Computed properties of CaHfSb2 (R-3m)

CaHfSb2 was derived from CaTiSb2 (R-3m) by replacing Ti by Hf.

How was it computed?
VASP relaxed the cell in r2SCAN, with PBE PAW potentials (Ca_sv, Sb, Hf_pv), a 450 eV cutoff, Gaussian smearing of 0.1 eV. That geometry also served for the hybrid HSE06 (VASP). A copy was also relaxed with PBEsol (VASP) and the machine-learned potential PET-OMat-S.

Computing times, on virtual CPUs of a shared Intel Xeon server
Method | k-points | One run
r2SCAN (VASP) | 11×11×11 | not given
r2SCAN (GPAW) | 11×11×11 | 9.3 min on 8 CPUs
PBEsol (VASP) | 11×11×11 | not given
SCAN (VASP) | 11×11×11 | not given
r2SCAN-L (VASP) | 11×11×11 | not given
HSE06 (VASP) | 10×10×10 | not given
PET-OMat-S | n/a | under 1 s on 1 CPU
One run is the wall time to compute the 4-atom cell from scratch, at fixed geometry with those k-points, plus any analysis of its bands, orbitals and charges, which differs between methods. HSE06 (VASP) takes its exact exchange from every second k-point along each axis.

HSE06 tends to make a metal's bands too wide and its moments too large, so a GGA is often nearer to measurement. The density of states is a broadened average over interpolated bands, and can be 20% or more from the value at the Fermi level itself.

What does the calculation predict?
Property | Method and value
Formation energy (eV/atom) | r2SCAN gives −0.899, PBEsol gives −0.748, PET-OMat-S gives −0.713
Volume per atom (Å³) | r2SCAN gives 28.00, PBEsol gives 26.91, PET-OMat-S gives 28.12
Bulk modulus (GPa) | PET-OMat-S gives 57
Density of states within 0.4 eV of E_F (states/eV per atom) | r2SCAN gives 0.20, HSE06 gives 0.16, PBEsol gives 0.26

It has no band gap in r2SCAN, and the states at the Fermi level are mainly Hf d and Sb p. It has none in HSE06 either.

What is known of its stability?
At 0 K, PET-OMat-S finds no imaginary vibration in a supercell of 16 atoms.

Where are the atoms?
data_CaHfSb2
_symmetry_space_group_name_H-M 'R-3m'
_symmetry_Int_Tables_number 166
_cell_length_a 4.209
_cell_length_b 4.209
_cell_length_c 21.9
_cell_angle_alpha 90
_cell_angle_beta 90
_cell_angle_gamma 120
loop_
_atom_site_label
_atom_site_fract_x
_atom_site_fract_y
_atom_site_fract_z
Ca1 0 0 0
Hf1 0 0 0.5
Sb1 0 0 0.2413